Relaxed structures: YS

The outermost plane of Y on both faces of a (001) film of YS was replaced by Sc, La or Gd. The film has 8 atoms in its cell. They relaxed, at the in-plane lattice that an earlier step gave it.

A (001) film of YS, about 11 Å thick, relaxed in PBEsol (VASP):
8
Lattice="3.8552 0 0 0 3.8552 0 0 0 21.1843" pbc="T T F"
S 1.928 1.928 6.314
Y 0 0 6.658
Y 1.928 1.928 9.134
S 0 0 9.296
S 1.928 1.928 11.888
Y 0 0 12.05
Y 1.928 1.928 14.526
S 0 0 14.871

A (001) film of YS, about 11 Å thick, with Sc for the outermost Y, relaxed in PBEsol (VASP):
8
Lattice="3.8552 0 0 0 3.8552 0 0 0 21.5814" pbc="T T F"
S 1.928 1.928 6.631
Sc 0 0 6.981
Y 1.928 1.928 9.385
S 0 0 9.458
S 1.928 1.928 12.124
Y 0 0 12.197
Sc 1.928 1.928 14.6
S 0 0 14.951

A (001) film of YS, about 11 Å thick, with La for the outermost Y, relaxed in PBEsol (VASP):
8
Lattice="3.8552 0 0 0 3.8552 0 0 0 21.5814" pbc="T T F"
S 1.928 1.928 6.438
La 0 0 6.705
Y 1.928 1.928 9.278
S 0 0 9.534
S 1.928 1.928 12.048
Y 0 0 12.303
La 1.928 1.928 14.876
S 0 0 15.143

A (001) film of YS, about 11 Å thick, with Gd for the outermost Y, spin-polarized, relaxed in PBEsol (VASP):
8
Lattice="3.8552 0 0 0 3.8552 0 0 0 21.5814" pbc="T T F"
S 1.928 1.928 6.539
Gd 0 0 6.825
Y 1.928 1.928 9.363
S 0 0 9.482
S 1.928 1.928 12.099
Y 0 0 12.218
Gd 1.928 1.928 14.756
S 0 0 15.042
